Relaxed structures: SnSi4Ge5

A uniaxial stress strained SnSi4Ge5 along [001]. Positive strain is tensile. Indices refer to the conventional cell of the ordered crystal (Cm). On the cubic axes of the simpler crystal in which Si and Sn aren't told apart, [001] is of the type <111>. The atoms and the rest of the lattice relaxed, so that the only stress is the imposed one.

SnSi4Ge5 (Cm), +0.8% uniaxial strain along [001], relaxed in PBEsol (GPAW):
{"group": "Cm", "cell": {"a": 13.269, "b": 4.0, "c": 9.879, "beta": 119.67}, "sites": [["Ge", "2a", 0.104, 0.5, 0.6699], ["Ge", "2a", 0.1975, 0, 0.0536], ["Ge", "2a", 0.3145, 0.5, 0.4528], ["Ge", "2a", 0.397, 0, 0.8448], ["Ge", "2a", 0.487, 0.5, 0.2266], ["Si", "2a", 0.203, 0, 0.8114], ["Si", "2a", 0.2967, 0.5, 0.1971], ["Si", "2a", 0.4038, 0, 0.6036], ["Si", "2a", 0.4958, 0.5, 0.9893], ["Sn", "2a", 0.1007, 0.5, 0.4009]]}

SnSi4Ge5 (Cm), +1.6% uniaxial strain along [001], relaxed in PBEsol (GPAW):
{"group": "Cm", "cell": {"a": 13.282, "b": 3.994, "c": 9.957, "beta": 119.9}, "sites": [["Ge", "2a", 0.104, 0.5, 0.6695], ["Ge", "2a", 0.1976, 0, 0.0532], ["Ge", "2a", 0.3143, 0.5, 0.4523], ["Ge", "2a", 0.397, 0, 0.8445], ["Ge", "2a", 0.4871, 0.5, 0.2262], ["Si", "2a", 0.203, 0, 0.8118], ["Si", "2a", 0.2969, 0.5, 0.1974], ["Si", "2a", 0.4036, 0, 0.6038], ["Si", "2a", 0.4958, 0.5, 0.9898], ["Sn", "2a", 0.1006, 0.5, 0.4014]]}

SnSi4Ge5 (Cm), +2.4% uniaxial strain along [001], relaxed in PBEsol (GPAW):
{"group": "Cm", "cell": {"a": 13.295, "b": 3.99, "c": 10.035, "beta": 120.12}, "sites": [["Ge", "2a", 0.1039, 0.5, 0.6692], ["Ge", "2a", 0.1977, 0, 0.0529], ["Ge", "2a", 0.3142, 0.5, 0.4519], ["Ge", "2a", 0.397, 0, 0.8442], ["Ge", "2a", 0.4872, 0.5, 0.2259], ["Si", "2a", 0.203, 0, 0.8121], ["Si", "2a", 0.2971, 0.5, 0.1978], ["Si", "2a", 0.4034, 0, 0.604], ["Si", "2a", 0.4959, 0.5, 0.9901], ["Sn", "2a", 0.1005, 0.5, 0.4019]]}

SnSi4Ge5 (Cm), +2.4% uniaxial strain along [001], other dimensions held, relaxed in PBEsol (GPAW):
{"group": "Cm", "cell": {"a": 13.335, "b": 4.005, "c": 10.035, "beta": 120.03}, "sites": [["Ge", "2a", 0.0128, 0, 0.7738], ["Ge", "2a", 0.1029, 0.5, 0.1556], ["Ge", "2a", 0.1858, 0, 0.5479], ["Ge", "2a", 0.3024, 0.5, 0.947], ["Ge", "2a", 0.3961, 0, 0.3308], ["Si", "2a", 0.0041, 0, 0.0099], ["Si", "2a", 0.0964, 0.5, 0.396], ["Si", "2a", 0.2029, 0, 0.8024], ["Si", "2a", 0.297, 0.5, 0.1881], ["Sn", "2a", 0.3995, 0, 0.5985]]}
